Relaxed structures from a DFT study of Si on Ca's site in CaF2 (Fm-3m)

They can include metastable forms and reference structures, such as a clean host or a free molecule. Learned potentials proposed many of the starting structures, and made any amorphous part.

A periodic cell (Ca38F78Si, charge +1, atomic moments summing to 0.7 μB), relaxed in r2SCAN:
117
Lattice="-8.1575 5.4383 8.1575 -8.1575 -8.1575 5.4383 8.1575 5.4383 8.1575" pbc="T T T"
F -1.098 -0.71 1.098
Ca -2.788 0.119 2.795
F -1.355 -1.34 3.942
F 1.349 1.363 3.905
F -4.051 -4.034 4.034
F -4.08 -1.323 4.09
F -4.112 1.408 4.119
F -1.359 1.384 4.217
Ca -5.403 -5.384 5.338
Ca -2.706 -2.697 5.42
Ca -0.009 0.008 5.437
Ca 2.681 2.703 5.384
Ca -5.449 -0.003 5.453
Ca -2.731 2.753 5.481
F -7.444 -7.061 6.528
F -6.643 3.919 6.645
F 1.356 1.364 6.732
F -6.801 -4.238 6.784
F -4.077 -4.078 6.751
F -6.799 -1.427 6.791
F -4.07 -1.364 6.8
F -1.361 -1.352 6.801
F -6.799 1.293 6.805
F -4.071 1.352 6.819
F -1.356 1.365 6.849
F -4.034 4.106 6.825
F -1.335 4.106 6.808
F 1.369 4.09 6.779
F 4.048 4.069 6.761
Ca -5.448 -2.738 8.133
Ca -5.43 2.716 8.142
Ca 0.016 2.739 8.139
Ca -8.266 -5.349 8.226
Ca -8.142 0.019 8.153
Ca -2.711 -0.002 8.174
F -6.826 -4.053 9.516
F -4.107 -4.112 9.482
F -4.069 -1.402 9.506
F -9.503 -1.26 9.523
F -6.777 -1.35 9.509
F -4.05 1.338 9.526
F -6.773 1.351 9.535
F -1.315 1.352 9.525
F 1.401 1.389 9.483
F -9.498 1.585 9.501
F -6.787 4.073 9.516
F -4.048 4.06 9.533
F -1.336 4.072 9.514
F 1.421 4.098 9.501
F 4.247 4.104 9.505
F -9.547 -3.999 9.554
F -1.349 -1.369 9.693
Ca -2.762 -2.797 10.831
Ca 0.094 0.049 10.832
Ca 2.766 2.77 10.843
Ca -8.145 -2.675 10.89
Ca -10.859 0.048 10.858
Ca -5.395 -0.01 10.873
Ca -8.068 2.698 10.918
Ca -2.695 2.682 10.873
Ca -5.403 5.354 10.906
Ca -0.006 5.431 10.87
F -3.91 -1.357 12.228
F -12.206 -1.323 12.221
F -9.5 -1.334 12.232
F -6.734 -1.345 12.238
F -1.348 1.197 12.238
F -9.489 1.383 12.226
F -6.77 1.353 12.243
F 1.391 1.404 12.198
F -4.063 4.05 12.239
F -1.356 4.017 12.231
F 1.366 4.083 12.22
F -4.088 6.769 12.211
F -1.368 6.778 12.213
F 1.349 6.791 12.235
F -4.081 1.369 12.26
F -6.788 4.082 12.267
F -1.097 -1.609 12.872
Ca -10.88 -2.716 13.592
Ca -5.427 -2.707 13.583
Si -0.049 -2.674 13.626
Ca -8.164 0.005 13.601
Ca -5.44 2.724 13.624
Ca 0.004 2.712 13.585
Ca -2.704 5.431 13.577
Ca 0.019 8.152 13.584
Ca -2.791 0.078 13.695
F -12.444 -1.365 14.93
F -9.592 -1.358 14.947
F -6.866 -1.358 14.95
F -9.533 1.364 14.946
F -6.82 1.371 14.945
F -4.078 4.101 14.947
F -4.089 6.807 14.905
F -1.365 6.816 14.942
F -1.343 9.545 14.95
F -4.222 -1.347 14.956
F -4.109 1.403 15.004
F -1.367 1.509 14.956
F -6.81 4.087 14.958
F -1.346 4.139 14.951
F -1.706 -1.004 15.298
Ca -2.754 8.142 16.218
Ca -10.905 -0.018 16.288
Ca -5.482 0.023 16.335
Ca -8.169 2.722 16.316
Ca -2.729 2.785 16.338
Ca -5.431 5.449 16.288
F -6.833 1.386 17.629
F -4.058 6.826 17.628
F -9.551 1.341 17.654
F -4.087 1.384 17.687
F -6.79 4.099 17.653
F -4.076 4.125 17.675
Ca -5.434 2.711 19.03
F -6.789 4.088 20.381

A periodic cell (Ca19F40Si, charge +2), relaxed in r2SCAN:
60
Lattice="-2.7192 5.4383 8.1575 8.1575 5.4383 2.7192 -8.1575 5.4383 -2.7192" pbc="T T T"
F -7.189 6.433 -1.783
F -4.31 6.781 -1.373
F -4.151 4.042 -1.305
Ca -2.828 8.053 -0.107
Ca 0.002 5.465 0.007
Ca -2.71 2.758 0.138
Ca -5.367 5.409 0.09
Si 0.173 10.679 0.166
F -1.039 9.977 0.999
F 1.205 9.593 1.138
F -6.796 6.832 1.185
F 1.327 3.932 1.35
F -1.318 7.037 1.288
F -4.068 4.086 1.403
F -1.354 4.269 1.438
F -4.081 6.776 1.428
F 1.478 6.77 1.396
F -3.919 9.479 1.35
Ca 2.77 5.38 2.738
Ca 0.06 8.071 2.748
Ca -5.424 8.163 2.729
Ca -2.772 10.969 2.747
Ca -0.101 2.848 2.836
Ca -2.736 5.471 2.793
F -1.336 9.533 3.864
F -1.339 6.802 3.992
F 1.37 9.514 3.975
F 1.414 4.106 4.115
F 1.378 6.795 4.076
F 4.025 6.781 4.054
F -6.965 9.474 4.093
F -4.125 9.533 4.066
F -4.121 12.216 4.083
F -1.379 12.235 4.185
F -1.377 4.098 4.296
F -4.065 6.813 4.282
F 6.662 7.028 4.332
F -9.931 9.996 4.346
Ca -2.616 8.262 5.35
Ca 0.04 5.534 5.423
Ca 2.722 8.133 5.433
Ca -5.499 10.803 5.434
Ca 0.028 10.907 5.36
Ca -2.83 13.517 5.426
F -1.199 7.036 6.593
F 1.359 9.514 6.708
F -1.368 9.716 6.72
F 1.396 12.181 6.733
F 1.411 6.775 6.826
F -4.081 9.277 6.812
F 4.091 9.499 6.758
F -4.175 12.045 6.793
F -1.39 12.476 6.879
F -3.511 6.203 7.421
Ca 0.002 8.236 8.034
Ca 2.733 10.744 8.12
Ca 0.167 13.436 8.209
F 3.933 9.284 9.432
F 1.292 9.51 9.469
F 1.636 12.211 9.515

A periodic cell (Ca19F40Si), relaxed in r2SCAN:
60
Lattice="-2.7192 5.4383 8.1575 8.1575 5.4383 2.7192 -8.1575 5.4383 -2.7192" pbc="T T T"
F -4.043 4.083 -1.345
F -6.654 6.923 -1.226
Ca -2.709 2.737 0.032
Ca -5.455 5.436 0.004
Ca -2.754 8.112 0.028
F 1.385 4.121 1.341
F -1.323 9.556 1.257
F -4.07 4.075 1.401
F -1.341 4.13 1.366
F -6.799 6.799 1.418
F -4.085 6.795 1.382
F -1.367 6.828 1.355
F 1.364 6.784 1.363
F 4.097 6.806 1.37
F 1.436 9.432 1.443
F -4.062 9.506 1.366
Ca 0.026 2.711 2.699
Ca -2.715 5.434 2.734
Ca 2.723 5.438 2.716
Ca -5.452 8.166 2.733
Ca 0.021 8.161 2.719
Ca -2.71 10.889 2.705
F -1.367 6.794 4.043
F -1.364 9.514 4.037
F -1.349 4.072 4.098
F 1.377 4.087 4.079
F -4.086 6.803 4.098
F 1.355 6.804 4.085
F 4.043 6.792 4.078
F -6.835 9.524 4.087
F -4.087 9.523 4.078
F 1.356 9.516 4.118
F -9.615 9.566 4.117
F -4.051 12.234 4.072
F -1.342 12.22 4.1
F 6.7 6.892 4.165
Ca 0.005 5.462 5.436
Ca -2.699 8.168 5.438
Ca -5.424 10.872 5.447
Ca 0.004 10.876 5.447
Ca -2.677 13.559 5.4
Ca 2.72 8.162 5.452
F -1.268 6.892 6.69
F -4.052 6.721 6.825
F 1.406 6.793 6.809
F -4.064 9.511 6.802
F 1.36 9.524 6.81
F -1.364 9.562 6.786
F -6.748 12.22 6.804
F 1.354 12.249 6.822
F -4.062 12.306 6.788
F -1.346 12.277 6.806
F 4.079 9.516 6.884
Ca 2.677 10.907 8.129
Ca -0.008 8.143 8.162
Ca -2.709 10.895 8.158
Ca 0 13.614 8.191
F 1.438 9.512 9.524
F 4.206 9.65 9.639
Si 5.251 10.686 10.687

A periodic cell (Ca19F40Si, charge -4), relaxed in r2SCAN:
60
Lattice="-2.7192 5.4383 8.1575 8.1575 5.4383 2.7192 -8.1575 5.4383 -2.7192" pbc="T T T"
F -3.99 4.037 -1.316
F -4.043 6.701 -1.33
F -6.628 6.944 -1.108
Ca -2.709 8.252 -0.094
Ca -2.643 2.569 0.035
Ca -5.449 5.399 0.003
Ca 0.007 5.444 0.091
F -4.115 3.999 1.286
F -1.382 4.119 1.335
F -4.101 6.824 1.263
F -1.404 6.797 1.288
F 3.827 4.083 1.447
F -4.183 9.497 1.405
F 1.253 4.1 1.493
F -6.802 6.742 1.487
F 3.92 6.738 1.474
F 1.287 6.787 1.481
F 1.45 9.42 1.483
F -1.558 9.323 1.587
Ca -2.748 5.428 2.615
Ca -2.749 10.833 2.747
Ca -0.023 2.68 2.801
Ca 2.621 5.415 2.806
Ca -5.461 8.134 2.776
Ca -0.026 8.203 2.766
F -4.121 6.72 3.857
F -1.438 6.789 3.865
F -1.378 4.118 4.024
F -9.294 9.294 4.009
F 3.927 6.733 4.146
F 1.287 6.765 4.124
F -4.043 9.46 4.113
F -4.006 12.174 4.104
F 1.278 4.06 4.207
F -6.703 9.472 4.176
F 1.359 9.514 4.158
F -1.356 9.608 4.167
F -1.318 12.301 4.364
F 6.405 7.132 4.625
Ca -0.18 5.494 5.506
Ca -2.628 8.1 5.465
Ca 2.652 8.083 5.537
Ca -5.333 10.864 5.53
Ca -2.812 13.754 5.484
Ca -0.041 10.861 5.568
F -0.467 7.657 5.97
F -4.61 7.238 6.202
F 4.103 9.504 6.552
F 1.314 9.501 6.808
F 1.479 6.614 6.893
F -3.997 9.559 6.857
F -3.927 12.178 6.881
F 1.354 12.207 6.874
F -1.379 9.626 6.982
F -1.309 12.204 6.985
Si -3.25 5.846 7.195
Ca 2.719 10.732 8.126
Ca -0.028 8.09 8.165
Ca 0.03 13.585 8.247
F 3.076 8.528 8.541

A periodic cell (Ca38F78Si, charge -4), relaxed in r2SCAN:
117
Lattice="-8.1575 5.4383 8.1575 -8.1575 -8.1575 5.4383 8.1575 5.4383 8.1575" pbc="T T T"
F -1.537 -1.577 1.543
Ca -2.713 -0.023 2.684
F -4.035 -4.046 4.086
F -1.328 -1.357 4.107
F -4.088 -1.346 4.087
F -4.069 1.361 4.084
F 1.389 1.346 4.153
F -1.312 1.332 4.25
Ca -5.532 -5.466 5.345
Ca -2.72 -2.712 5.399
Ca -5.442 0.044 5.445
Ca 0.038 0.002 5.449
Ca -2.719 2.722 5.436
Ca 2.781 2.719 5.451
F -6.547 3.842 6.635
F -1.361 -1.346 6.704
F -4.098 -4.092 6.75
F -6.81 -4.018 6.802
F -6.784 -1.354 6.805
F -4.074 -1.366 6.788
F -4.037 1.338 6.796
F 1.375 1.369 6.82
F -3.979 4.037 6.846
F -1.334 4.069 6.806
F 1.304 4.074 6.798
F -6.741 1.272 6.855
F -1.343 1.364 6.86
F 3.888 4.15 6.861
F -6.581 -6.626 6.999
Ca -8.129 -5.453 8.139
Ca -5.446 -2.734 8.122
Ca -8.126 -0.014 8.202
Ca -2.705 -0.009 8.168
Ca -5.427 2.712 8.167
Ca 0.003 2.719 8.166
Ca -2.69 5.406 8.181
F -1.362 -1.379 9.274
F -4.148 -4.08 9.425
F -9.515 -4.094 9.526
F -6.801 -4.09 9.537
F -9.513 -1.409 9.533
F -6.782 -1.404 9.532
F -4.1 -1.372 9.491
F -9.507 1.258 9.531
F -6.77 1.291 9.547
F -4.048 1.348 9.529
F -1.347 1.377 9.529
F 1.372 1.44 9.464
F -4.008 4.055 9.546
F -1.325 4.08 9.546
F 1.326 4.104 9.542
F 3.996 4.083 9.527
F -6.671 3.959 9.596
Ca -2.693 -2.827 10.808
Ca 0.108 -0.022 10.833
Ca -8.149 2.728 10.823
Ca -5.444 5.425 10.844
Ca -8.167 -2.741 10.868
Ca -10.949 -0.025 10.876
Ca -5.396 -0.02 10.889
Ca -2.683 2.71 10.912
Ca 2.727 2.687 10.883
Ca 0.014 5.487 10.9
F -1.825 -0.898 11.643
F -9.504 -1.369 12.224
F -6.85 -1.361 12.224
F -9.51 1.35 12.19
F -6.773 1.354 12.222
F -4.055 1.36 12.239
F -6.783 4.067 12.239
F 1.372 4.178 12.234
F -4.082 6.78 12.225
F -1.324 6.807 12.185
F -12.138 -1.471 12.325
F -4.212 -1.363 12.274
F -1.329 1.496 12.271
F 1.321 1.573 12.309
F -4.038 4.093 12.253
F -1.357 4.162 12.26
F 1.361 6.865 12.268
Si -0.454 -2.298 12.587
Ca -5.49 -2.698 13.625
Ca -2.619 -0.094 13.59
Ca -8.17 0.014 13.551
Ca -5.388 2.726 13.567
Ca -0.019 2.787 13.619
Ca -2.675 5.572 13.63
Ca -0.102 8.369 13.606
F -2.391 8.52 13.928
F -9.533 1.35 14.833
F -9.498 -1.353 14.937
F -6.778 1.362 14.88
F -4.064 1.357 14.946
F -6.741 4.086 14.865
F -4.049 4.087 14.945
F -12.161 -1.39 14.954
F -4.213 -1.383 14.962
F -6.85 -1.318 14.962
F -1.326 1.492 14.952
F -1.37 4.139 14.982
F -4.104 6.766 15
F -1.217 6.761 15.059
F -1.778 -0.937 15.465
Ca -8.154 2.729 16.211
Ca -2.688 8.272 16.219
Ca -10.897 -0.009 16.308
Ca -5.426 0.02 16.325
Ca -2.717 2.697 16.31
Ca -5.414 5.443 16.357
F -9.489 1.39 17.392
F -6.843 4.066 17.418
F -6.793 1.392 17.556
F -4.045 4.045 17.631
F -4.091 1.37 17.7
F -4.038 6.834 17.651
Ca -5.611 2.82 19.048
F -5.81 5.083 19.397

A periodic cell (Ca38F78Si, charge -4), relaxed in r2SCAN:
117
Lattice="-8.1575 5.4383 8.1575 -8.1575 -8.1575 5.4383 8.1575 5.4383 8.1575" pbc="T T T"
Ca -2.741 0.075 2.672
F -4.061 -4.078 4.079
F -4.106 -1.352 4.13
F -1.397 -1.396 4.09
F 1.363 1.312 4.168
F -4.139 1.359 4.162
F -1.315 1.273 4.267
Ca -5.437 -5.447 5.448
Ca -2.724 -2.712 5.423
Ca -2.701 2.701 5.409
Ca 2.71 2.701 5.43
Ca -5.451 0.032 5.48
Ca 0.016 -0.038 5.455
F -6.489 3.863 6.556
F -4.056 -4.064 6.807
F -6.779 -3.988 6.773
F -4.078 -1.362 6.827
F -1.366 -1.362 6.761
F -6.782 -1.337 6.835
F -6.788 1.302 6.848
F 1.351 1.344 6.846
F -4.05 1.352 6.832
F -3.956 4.09 6.817
F -1.354 4.061 6.813
F 1.242 4.051 6.799
F 3.769 4.07 6.844
F -1.355 1.344 6.867
F -6.487 -6.544 7.044
Ca -8.258 -5.611 8.064
Ca -5.447 -2.747 8.172
Ca -8.154 -0.007 8.202
Ca -2.707 -0.019 8.204
Ca -5.43 2.745 8.154
Ca -0.011 2.703 8.182
Ca -2.68 5.446 8.173
Ca 2.643 5.422 8.184
Si 7.403 5.065 8.638
F -1.286 -1.34 9.39
F -9.485 -4.083 9.534
F -6.817 -4.122 9.504
F -4.112 -4.05 9.513
F -9.51 -1.391 9.52
F -6.788 -1.394 9.54
F -4.076 -1.362 9.535
F -6.808 1.32 9.526
F -9.551 1.351 9.54
F -4.076 1.367 9.535
F -1.364 1.382 9.525
F 1.365 1.37 9.533
F -3.973 4.088 9.53
F -1.319 4.098 9.543
F -6.556 3.973 9.641
F 4.015 4.011 9.609
F 1.322 4.076 9.556
Ca -8.194 2.856 10.748
Ca -8.165 -2.756 10.864
Ca -10.87 0 10.861
Ca -5.45 0.02 10.882
Ca 0.004 -0.011 10.913
Ca -2.694 2.72 10.914
Ca 2.717 2.718 10.903
Ca -5.425 5.456 10.873
Ca -0.008 5.496 10.914
Ca -2.76 -2.74 11.043
F -1.817 -0.869 11.793
F -12.152 -1.362 12.249
F -9.512 -1.364 12.223
F -6.895 -1.366 12.237
F -4.324 -1.339 12.245
F -9.521 1.364 12.212
F -6.796 1.369 12.22
F -4.051 1.36 12.249
F -1.259 1.549 12.201
F 1.368 4.147 12.245
F -4.066 6.803 12.241
F -1.339 6.835 12.244
F 1.392 1.447 12.257
F -6.799 4.067 12.275
F -4.06 4.094 12.255
F -1.363 4.177 12.257
F 1.333 6.851 12.29
F -2.635 -2.696 13.592
Ca -8.174 0.03 13.567
Ca -5.421 2.714 13.565
Ca 0.028 2.768 13.594
Ca -2.696 5.505 13.639
Ca -2.756 -0.181 13.68
Ca -0.07 8.268 13.732
F -2.244 8.712 14.13
F -1.28 1.434 14.831
F -9.518 1.374 14.904
F -6.801 1.365 14.91
F -4.131 1.38 14.929
F -6.753 4.075 14.938
F -12.111 -1.352 14.959
F -4.391 -1.412 14.994
F -9.511 -1.326 14.968
F -6.916 -1.325 14.972
F -4.052 4.066 14.956
F -1.354 4.058 14.976
F -1.3 6.657 15.038
F -4.116 6.758 14.971
F -2.354 -0.435 15.905
Ca -2.68 2.611 16.268
Ca -8.128 2.742 16.279
Ca -5.41 5.432 16.328
Ca -2.723 8.268 16.269
Ca -10.85 0.05 16.384
Ca -5.442 0.021 16.353
F -9.444 1.464 17.548
F -6.784 1.416 17.593
F -6.766 4.097 17.604
F -4.07 1.369 17.692
F -4.036 4.06 17.652
F -4.09 6.78 17.689
Ca -5.432 2.738 19.049
F -6.583 4.28 20.209

A periodic cell (Ca38F78Si, charge -3, atomic moments summing to 0.4 μB), relaxed in r2SCAN:
117
Lattice="-8.1575 5.4383 8.1575 -8.1575 -8.1575 5.4383 8.1575 5.4383 8.1575" pbc="T T T"
F -1.611 -1.617 1.539
F -0.14 0.321 2.386
Ca -2.582 0.072 2.707
F -4.071 -4.075 4.056
F -4.059 -1.345 4.063
F -4.105 1.338 4.115
F 1.422 1.413 4.11
F -1.351 -1.384 4.166
F -1.323 1.365 4.387
Ca -5.491 -5.465 5.428
Ca -2.726 -2.714 5.416
Ca -5.426 0.011 5.429
Ca 0.035 -0.013 5.447
Ca -2.735 2.724 5.44
Ca 2.722 2.716 5.428
Si -7.878 -7.28 6.092
F -6.65 3.927 6.637
F -6.757 -4.056 6.832
F -4.067 -4.068 6.784
F -6.773 -1.362 6.8
F -4.077 -1.362 6.789
F -1.36 -1.366 6.778
F -6.804 1.298 6.784
F -4.075 1.348 6.807
F 1.371 1.358 6.82
F -4.024 4.086 6.805
F -1.353 4.084 6.835
F 1.323 4.056 6.794
F 4.009 4.064 6.775
F -1.354 1.357 6.916
Ca -8.161 -0.02 8.15
Ca -5.458 2.727 8.142
Ca 2.679 5.411 8.136
Ca -8.266 -5.409 8.236
Ca -5.438 -2.733 8.155
Ca -2.711 -0.008 8.169
Ca -0.011 2.716 8.178
Ca -2.732 5.445 8.169
F -1.328 -1.381 9.386
F -6.807 -4.061 9.546
F -4.088 -4.084 9.498
F -9.521 -1.385 9.514
F -6.792 -1.404 9.518
F -4.085 -1.363 9.495
F -6.809 1.238 9.498
F -9.517 1.261 9.491
F -4.075 1.362 9.516
F -1.374 1.381 9.548
F 1.37 1.373 9.509
F -4.013 4.097 9.511
F -1.345 4.095 9.534
F 1.316 4.082 9.531
F 3.986 4.055 9.471
F -9.534 -4.013 9.599
F -6.589 3.767 9.719
Ca -5.558 5.437 10.801
Ca -8.165 -2.714 10.889
Ca -2.713 -2.718 10.883
Ca -10.882 -0.007 10.861
Ca -5.424 -0.005 10.882
Ca -0.02 0.024 10.874
Ca -2.727 2.728 10.897
Ca 2.744 2.74 10.865
Ca -8.185 2.751 10.859
Ca -0.003 5.472 10.88
F -1.713 -1.016 11.844
F -12.183 -1.365 12.24
F -9.516 -1.359 12.234
F -6.85 -1.355 12.231
F -4.203 -1.411 12.221
F -9.525 1.342 12.224
F -4.056 1.34 12.238
F -6.795 1.353 12.221
F 1.379 1.464 12.239
F -4.077 4.086 12.231
F -1.352 4.145 12.233
F 1.38 4.137 12.22
F -4.069 6.798 12.223
F -1.36 6.827 12.222
F 1.364 6.818 12.222
F -1.318 1.497 12.252
F -6.785 4.07 12.317
Ca -8.163 0.009 13.578
Ca -5.415 2.707 13.568
Ca 0.039 2.762 13.589
Ca -2.725 5.456 13.582
Ca 0.001 8.204 13.611
Ca -2.586 -0.051 13.678
F -1.509 9.395 14.789
F -4.202 -1.462 14.876
F -6.847 -1.352 14.945
F -9.532 -1.347 14.95
F -6.786 1.34 14.909
F -9.52 1.353 14.912
F -4.089 1.387 14.923
F -1.272 1.566 14.938
F -6.765 4.062 14.949
F -1.368 4.135 14.944
F -4.085 6.786 14.94
F -1.349 6.768 14.943
F -12.243 -1.335 14.965
F -4.069 4.084 14.951
F -2.279 -0.432 15.919
Ca -10.89 0.006 16.304
Ca -5.361 -0.029 16.28
Ca -8.142 2.706 16.272
Ca -2.717 2.679 16.3
Ca -5.433 5.427 16.318
Ca -2.707 8.181 16.287
F -9.516 1.368 17.592
F -6.791 1.356 17.582
F -6.804 4.071 17.584
F -4.097 1.366 17.683
F -4.074 4.067 17.661
F -4.083 6.779 17.665
Ca -5.471 2.712 19.048
F -6.638 4.295 20.131

A periodic cell (Ca38F78Si, charge -3, atomic moments summing to 0.4 μB), relaxed in r2SCAN:
117
Lattice="-8.1575 5.4383 8.1575 -8.1575 -8.1575 5.4383 8.1575 5.4383 8.1575" pbc="T T T"
F -1.48 -1.503 1.489
Ca -2.747 0.127 2.661
F -4.069 -4.073 4.04
F -1.345 -1.38 4.087
F -4.079 -1.34 4.067
F -4.148 1.347 4.121
F 1.363 1.328 4.126
F -1.286 1.262 4.194
Ca -5.468 -5.461 5.422
Ca -2.723 -2.707 5.393
Ca -5.454 0.025 5.44
Ca 0.025 -0.024 5.448
Ca -2.71 2.703 5.363
Ca 2.726 2.708 5.398
F -6.642 3.908 6.599
F -6.796 -4.015 6.746
F -4.069 -4.069 6.761
F -6.787 -1.355 6.781
F -4.079 -1.357 6.779
F -1.365 -1.356 6.765
F -6.794 1.302 6.809
F -4.066 1.357 6.795
F -1.364 1.354 6.818
F 1.354 1.356 6.817
F -4.015 4.081 6.779
F -1.37 4.067 6.784
F 1.267 4.06 6.764
F 3.836 4.11 6.816
F -6.64 -6.619 6.953
Ca -8.252 -5.495 8.087
Ca -5.452 -2.739 8.119
Ca -5.466 2.75 8.127
Ca -0.018 2.71 8.14
Ca -8.142 -0.039 8.172
Ca -2.72 -0.006 8.159
Si 7.017 5.413 8.19
F -4.14 -4.056 9.446
F -1.334 -1.331 9.434
F -9.483 -4.051 9.539
F -6.825 -4.111 9.47
F -9.519 -1.392 9.5
F -6.778 -1.408 9.512
F -4.074 -1.371 9.496
F -9.505 1.318 9.511
F -6.787 1.284 9.508
F -4.076 1.361 9.509
F -1.367 1.382 9.5
F 1.374 1.376 9.496
F -4.029 4.087 9.494
F -1.346 4.093 9.503
F 1.323 4.076 9.503
F 4.022 4.076 9.504
F -6.68 3.937 9.623
Ca -10.878 -0.001 10.834
Ca -8.135 2.715 10.846
Ca 2.742 2.738 10.848
Ca -5.472 5.446 10.818
Ca -2.728 -2.817 10.919
Ca -8.159 -2.739 10.855
Ca -5.413 -0.014 10.866
Ca 0.012 0.009 10.867
Ca -2.716 2.728 10.874
Ca -0.004 5.468 10.858
F -1.547 -1.131 12.011
F -12.187 -1.359 12.216
F -9.509 -1.363 12.204
F -6.843 -1.35 12.21
F -4.165 -1.362 12.219
F -9.518 1.347 12.205
F -6.783 1.352 12.211
F -4.063 1.358 12.224
F -1.33 1.449 12.192
F 1.379 1.441 12.207
F -4.064 4.097 12.222
F -1.362 4.133 12.215
F 1.378 4.136 12.196
F -4.089 6.787 12.195
F -1.332 6.786 12.171
F 1.33 6.836 12.241
F -6.795 4.067 12.261
Ca 0.019 2.769 13.539
Ca -10.872 -2.716 13.573
Ca -5.516 -2.717 13.575
Ca -8.175 0.014 13.568
Ca -5.417 2.733 13.554
Ca -2.697 5.515 13.599
Ca -0.087 8.218 13.617
Ca -2.736 -0.064 13.691
F -2.369 8.515 13.919
F -1.267 1.464 14.825
F -12.173 -1.354 14.928
F -4.323 -1.402 14.91
F -9.528 -1.34 14.926
F -6.892 -1.332 14.945
F -9.525 1.372 14.882
F -6.808 1.372 14.891
F -4.141 1.412 14.91
F -6.755 4.082 14.928
F -4.05 4.08 14.936
F -1.355 4.075 14.938
F -4.136 6.751 14.95
F -1.271 6.683 15.033
F -2.409 -0.314 15.983
Ca -2.736 8.213 16.174
Ca -10.869 0.028 16.345
Ca -5.427 0.021 16.31
Ca -2.697 2.634 16.267
Ca -8.134 2.752 16.257
Ca -5.421 5.427 16.313
F -9.444 1.465 17.51
F -6.796 1.394 17.579
F -6.792 4.094 17.605
F -4.062 4.066 17.642
F -4.071 6.802 17.645
F -4.091 1.379 17.679
Ca -5.475 2.721 19.047
F -6.682 4.226 20.243

A periodic cell (Ca19F40Si, charge -1, atomic moments summing to 0.4 μB), relaxed in r2SCAN:
60
Lattice="-2.7192 5.4383 8.1575 8.1575 5.4383 2.7192 -8.1575 5.4383 -2.7192" pbc="T T T"
F -6.489 7.059 -1.075
Ca -2.739 2.724 0.025
Ca -5.415 5.438 0.005
Ca -2.75 8.135 -0.04
F -1.369 9.788 1.108
F -4.079 4.069 1.345
F -1.385 4.218 1.294
F -1.344 6.95 1.346
F 1.314 4.14 1.35
F 3.975 4.088 1.383
F -4.068 6.791 1.379
F 1.377 6.798 1.376
F -4.035 9.497 1.381
F 1.456 9.459 1.431
F -6.782 6.784 1.456
Ca 0.026 2.725 2.738
Ca 2.708 5.433 2.719
Si 8.034 5.397 2.718
Ca -2.697 5.463 2.701
Ca -5.409 8.152 2.742
Ca 0.057 8.184 2.703
Ca -2.727 10.924 2.736
F -9.172 9.253 3.81
F -1.348 4.106 3.986
F -1.333 6.805 4.023
F -1.326 9.511 3.99
F 1.408 4.076 4.091
F 1.345 6.818 4.067
F 3.989 6.769 4.077
F -6.653 9.518 4.102
F -3.994 9.515 4.085
F 1.378 9.519 4.112
F -4.046 12.261 4.08
F -4.063 6.811 4.161
F -1.323 12.208 4.17
F 6.53 7.1 4.359
Ca 0.044 5.429 5.426
Ca -2.647 8.13 5.431
Ca -5.366 10.858 5.443
Ca -2.672 13.605 5.444
Ca 2.736 8.16 5.452
Ca 0.023 10.873 5.463
F -1.234 6.858 6.688
F 4.106 9.564 6.701
F 1.425 6.776 6.794
F -4.051 9.363 6.779
F -6.749 9.526 6.797
F -1.342 9.511 6.775
F 1.371 9.498 6.814
F -4.008 12.112 6.803
F -6.687 12.203 6.77
F 1.39 12.225 6.827
F -1.319 12.166 6.854
F -4.096 6.541 7.018
Ca 0.012 8.127 8.156
Ca 2.703 10.841 8.152
Ca -2.694 10.876 8.152
Ca 0.04 13.597 8.165
F 3.76 9.184 9.202
F 1.387 12.233 9.523

A periodic cell (Ca19F40Si, charge +2), relaxed in HSE06:
60
Lattice="-2.7192 5.4383 8.1575 8.1575 5.4383 2.7192 -8.1575 5.4383 -2.7192" pbc="T T T"
F -4.271 4.087 -1.348
F -6.563 7.191 -1.118
Ca -2.823 2.859 -0.069
Ca -0.028 5.498 0.021
Ca -5.476 5.561 0.042
Si -0.036 10.359 0.028
Ca -2.791 8.054 0.05
F -0.913 9.16 0.951
F 1.166 10.125 1.18
F -1.385 3.862 1.437
F -4.133 4.143 1.429
F 1.392 4.341 1.362
F -4.123 6.82 1.38
F 3.964 6.799 1.385
F 1.286 7.024 1.368
F -3.94 9.528 1.382
F -1.423 6.662 1.509
F -6.866 6.794 1.466
Ca -5.468 8.137 2.739
Ca 0.107 2.81 2.78
Ca -2.757 5.37 2.807
Ca 2.797 5.472 2.753
Ca -2.841 10.891 2.775
Ca -0.058 8.022 2.859
F 7.279 6.064 3.622
F -1.455 9.52 3.923
F -1.418 12.264 3.851
F -4.068 6.794 4.012
F 1.308 9.479 3.969
F 1.442 4.115 4.108
F 1.422 6.777 4.115
F 4.238 6.861 4.101
F -7.003 9.529 4.097
F -4.221 9.553 4.088
F -4.197 12.214 4.085
F -1.322 4.08 4.282
F -1.359 6.828 4.347
Ca -2.717 13.457 5.341
Ca 0.065 5.456 5.418
Ca -2.886 8.252 5.416
Ca -0.016 10.806 5.394
Ca -5.574 10.908 5.442
Ca 2.693 8.22 5.459
F -4.366 7.192 6.595
F -1.352 12.098 6.688
F 1.145 6.862 6.817
F -1.392 9.297 6.76
F 1.36 9.58 6.77
F -4.169 9.781 6.838
F -6.741 12.236 6.813
F 1.347 12.259 6.818
F -4.064 12.463 6.832
F 4.075 9.481 6.954
F -1.897 6.043 7.301
F -1.898 14.575 7.281
Ca 0.013 13.489 8.149
Ca 2.698 11.003 8.158
Ca 0.046 8.301 8.266
F 1.491 9.524 9.546
F 4.197 10.131 9.757
